Relaxed structures: Na3SbS4

Shear strain was applied to Na3SbS4 between [001] and [110]. The strain is the decrease of the right angle between them, in hundredths of a radian. Indices refer to the conventional cell of the ordered crystal (I-43m). Only the atoms relaxed in the strained cells.

Na3SbS4 (I-43m), relaxed in PBEsol (VASP):
{"group": "I-43m", "cell": {"a": 7.101}, "sites": [["Na", "6b", 0, 0, 0.5], ["S", "8c", 0.1916, 0.1916, 0.8084], ["Sb", "2a", 0, 0, 0]]}

Na3SbS4 (I-43m), +2.25% shear strain between [001] and [110], relaxed in PBEsol (VASP):
{"group": "Cm", "cell": {"a": 7.102, "b": 10.043, "c": 6.085, "beta": 124.4}, "sites": [["Na", "2a", 0.4934, 0, 0.986], ["Na", "4b", 0.2473, 0.2547, 0.4953], ["S", "2a", 0.0028, 0, 0.6199], ["S", "2a", 0.3836, 0, 0.3861], ["S", "4b", 0.311, 0.3084, 0.0052], ["Sb", "2a", 0.0035, 0, 0.007]]}

Na3SbS4 (I-43m), +4.5% shear strain between [001] and [110], relaxed in PBEsol (VASP) (doubtful):
{"group": "Cm", "cell": {"a": 7.103, "b": 10.043, "c": 6.02, "beta": 123.54}, "sites": [["Na", "2a", 0.4885, 0, 0.9741], ["Na", "4b", 0.2443, 0.2589, 0.4913], ["S", "2a", 0.0055, 0, 0.6223], ["S", "2a", 0.3838, 0, 0.3878], ["S", "4b", 0.3135, 0.3085, 0.01], ["Sb", "2a", 0.0066, 0, 0.0132]]}

Na3SbS4 (I-43m), +6.75% shear strain between [001] and [110], relaxed in PBEsol (VASP):
{"group": "Cm", "cell": {"a": 7.105, "b": 10.043, "c": 5.955, "beta": 122.67}, "sites": [["Na", "2a", 0.4848, 0, 0.9633], ["Na", "4b", 0.2405, 0.2631, 0.4874], ["S", "2a", 0.0084, 0, 0.6245], ["S", "2a", 0.3841, 0, 0.389], ["S", "4b", 0.316, 0.3086, 0.0147], ["Sb", "2a", 0.0098, 0, 0.0191]]}
